Relaxed structures: YN

In YN, a fraction x of the Y atoms was replaced by In. Every composition used one cell of 8 atoms with 4 of these sites, and the atoms and the lattice relaxed.

YN (Fm-3m), relaxed in rev-vdW-DF2 (CP2K):
{"group": "Fm-3m", "cell": {"a": 4.898}, "sites": [["N", "4b", 0, 0, 0.5], ["Y", "4a", 0, 0, 0]]}

Y3InN4 (Pm-3m), relaxed in r2SCAN (VASP):
{"group": "Pm-3m", "cell": {"a": 4.851}, "sites": [["In", "1a", 0, 0, 0], ["N", "1b", 0.5, 0.5, 0.5], ["N", "3d", 0, 0, 0.5], ["Y", "3c", 0, 0.5, 0.5]]}

Y3InN4 (Pm-3m), relaxed in r2SCAN+rVV10 (VASP):
{"group": "Pm-3m", "cell": {"a": 4.841}, "sites": [["In", "1a", 0, 0, 0], ["N", "1b", 0.5, 0.5, 0.5], ["N", "3d", 0, 0, 0.5], ["Y", "3c", 0, 0.5, 0.5]]}

Y3InN4 (Pm-3m), relaxed in rev-vdW-DF2 (CP2K):
{"group": "Pm-3m", "cell": {"a": 4.866}, "sites": [["In", "1a", 0, 0, 0], ["N", "1b", 0.5, 0.5, 0.5], ["N", "3d", 0, 0, 0.5], ["Y", "3c", 0, 0.5, 0.5]]}

YInN2 (P4/mmm), relaxed in r2SCAN (VASP):
{"group": "P4/mmm", "cell": {"a": 3.392, "c": 4.792}, "sites": [["In", "1a", 0, 0, 0], ["N", "1b", 0, 0, 0.5], ["N", "1c", 0.5, 0.5, 0], ["Y", "1d", 0.5, 0.5, 0.5]]}

YInN2 (P4/mmm), relaxed in r2SCAN+rVV10 (VASP):
{"group": "P4/mmm", "cell": {"a": 3.385, "c": 4.782}, "sites": [["In", "1a", 0, 0, 0], ["N", "1b", 0, 0, 0.5], ["N", "1c", 0.5, 0.5, 0], ["Y", "1d", 0.5, 0.5, 0.5]]}

YInN2 (P4/mmm), relaxed in rev-vdW-DF2 (CP2K):
{"group": "P4/mmm", "cell": {"a": 3.413, "c": 4.823}, "sites": [["In", "1a", 0, 0, 0], ["N", "1b", 0, 0, 0.5], ["N", "1c", 0.5, 0.5, 0], ["Y", "1d", 0.5, 0.5, 0.5]]}

YIn3N4 (Pm-3m), relaxed in r2SCAN+rVV10 (VASP):
{"group": "Pm-3m", "cell": {"a": 4.721}, "sites": [["In", "3d", 0, 0, 0.5], ["N", "1a", 0, 0, 0], ["N", "3c", 0, 0.5, 0.5], ["Y", "1b", 0.5, 0.5, 0.5]]}

YIn3N4 (Pm-3m), relaxed in rev-vdW-DF2 (CP2K):
{"group": "Pm-3m", "cell": {"a": 4.776}, "sites": [["In", "3d", 0, 0, 0.5], ["N", "1a", 0, 0, 0], ["N", "3c", 0, 0.5, 0.5], ["Y", "1b", 0.5, 0.5, 0.5]]}
